Relaxed structures: BaHfO2

Films of BaHfO2 with (11-20) faces were cut to different thicknesses. Each has the bulk's composition, and bare surfaces. Indices refer to the conventional cell of the ordered crystal (R3m). The in-plane lattice was held at the bulk's, and all atoms relaxed.

The (11-20) surface of BaHfO2 (R3m), 3.7 Å film, relaxed in PBE (VASP):
8
Lattice="7.2217 0.0003 0 -1.901 6.1292 0 0 0 14.8525" pbc="T T F"
Ba 6.126 3.298 6.06
O 3.725 1.936 6.617
Hf 3.382 0.019 7.203
O -0.311 5.473 7.15
Hf 2.431 3.084 7.65
O 0.64 2.409 7.702
O 2.774 5.001 8.236
Ba 7.077 0.233 8.792

The (11-20) surface of BaHfO2 (R3m), 5.6 Å film, relaxed in PBE (VASP):
12
Lattice="7.2217 0.0003 0 -1.901 6.1292 0 0 0 16.7051" pbc="T T F"
Ba 5.619 3.434 5.665
O -0.136 5.407 6.337
O 3.647 1.972 6.689
Hf 1.564 6.105 6.816
Ba 0.145 0.208 8.353
O 0.985 2.517 8.353
Hf 2.836 2.873 8.353
O 2.39 5.004 8.353
Hf 1.564 6.105 9.889
O 3.647 1.972 10.016
O -0.136 5.407 10.368
Ba 5.619 3.434 11.04

The (11-20) surface of BaHfO2 (R3m), 7.4 Å film, relaxed in PBE (VASP):
16
Lattice="7.2217 0.0003 0 -1.901 6.1292 0 0 0 18.5576" pbc="T T F"
Ba 6.028 3.147 5.995
O -0.026 5.455 6.353
O 3.617 2.207 6.895
Hf 3.474 0.189 6.95
Ba 0.033 0 8.146
O 0.602 2.531 8.075
O 2.435 5.018 8.293
Hf 2.459 2.907 8.469
Hf 1.508 5.971 10.089
O 3.386 1.953 10.264
Ba -0.917 3.065 10.411
O -0.348 5.595 10.482
Hf 2.524 3.254 11.608
O 2.666 5.271 11.663
O 0.925 2.39 12.205
Ba 6.979 0.083 12.563
